WRh (Pmma)

WRh was derived from WIr (Pmma) by replacing Ir by Rh.

How was it computed?
Structure relaxed by r2SCAN in the program VASP. Relaxed separately: PBEsol (Quantum ESPRESSO), the machine-learned potential PET-OMat-S and AM05 (VASP).

Computing times, on virtual CPUs of a shared Intel Xeon server
Method | k-points | One run
r2SCAN (VASP) | 8×13×7 | not given
r2SCAN (GPAW) | 8×13×7 | 2.3 min on 8 CPUs
PBEsol (Quantum ESPRESSO) | 8×13×7 | not given
AM05 (VASP) | 8×13×7 | not given
PET-OMat-S | n/a | under 1 s on 1 CPU
One run is the wall time to compute the 4-atom cell from scratch, at fixed geometry with those k-points, plus any analysis of its bands, orbitals and charges, which differs between methods.

The density of states is a broadened average over interpolated bands, and can be 20% or more from the value at the Fermi level itself.

What does the calculation predict?
Property | r2SCAN | PBEsol | PET-OMat-S | AM05
Formation energy (eV/atom) | −0.137 | −0.191 | −0.176 | −0.179
Volume per atom (Å³) | 14.68 | 14.44 | 14.93 | 14.24
Bulk modulus (GPa) | n/a | n/a | 274 | n/a
Density of states within 0.4 eV of E_F (states/eV per atom) | 0.72 | 0.72 | n/a | 0.71

It has no band gap in r2SCAN, and the states at the Fermi level are mainly W d and Rh d.

What is known of its stability?
At 0 K, AM05 finds no imaginary vibration at the zone centre.

Where are the atoms?
The crystal is orthorhombic (Pmma). Its primitive cell in POSCAR format:
WRh
1.0
4.4319 0 0
0 2.7464 0
0 0 4.8256
W Rh
2 2
Direct
0.25 0 0.8271
0.75 0 0.1729
0.25 0.5 0.3257
0.75 0.5 0.6743